Relaxed structures: WSe3

The crystal structure of WSe3 was changed from P4/ncc to P6/mmm, P4/nmm, P-421m or Pm-3m. The composition was held, and the atoms and the lattice relaxed within each structure's symmetry.

WSe3 (P4/ncc), unstable to distortion according to a learned potential, relaxed in PBE+D3(BJ):
{"group": "P4/ncc", "origin": 2, "cell": {"a": 6.203, "c": 11.597}, "sites": [["Se", "4c", 0.25, 0.25, 0.0007], ["Se", "8f", 0.1037, 0.6037, 0.25], ["W", "4c", 0.25, 0.25, 0.1948]]}

WSe3 (P6/mmm), unstable to distortion according to a learned potential, relaxed in PBE+D3(BJ):
{"group": "P6/mmm", "cell": {"a": 9.514, "c": 4.893}, "sites": [["Se", "3g", 0, 0.5, 0.5], ["Se", "6l", 0.2092, 0.4185, 0], ["W", "3f", 0, 0.5, 0]]}

WSe3 (P4/nmm), unstable to distortion according to a learned potential, relaxed in PBE+D3(BJ):
{"group": "P4/nmm", "origin": 2, "cell": {"a": 6.647, "c": 5.951}, "sites": [["Se", "2c", 0.25, 0.25, 0.4876], ["Se", "4d", 0, 0, 0], ["W", "2c", 0.25, 0.25, 0.1075]]}

WSe3 (P-421m), unstable to distortion according to a learned potential, relaxed in PBE+D3(BJ):
{"group": "P-42_1m", "cell": {"a": 9.747, "c": 4.954}, "sites": [["Se", "4e", 0.2428, 0.7428, 0.5304], ["Se", "8f", 0.0091, 0.7492, 0.9872], ["W", "4e", 0.2327, 0.2673, 0.9406]]}

WSe3 (Pm-3m), unstable to distortion according to a learned potential, relaxed in PBE+D3(BJ):
{"group": "Pm-3m", "cell": {"a": 4.903}, "sites": [["Se", "3d", 0, 0, 0.5], ["W", "1a", 0, 0, 0]]}
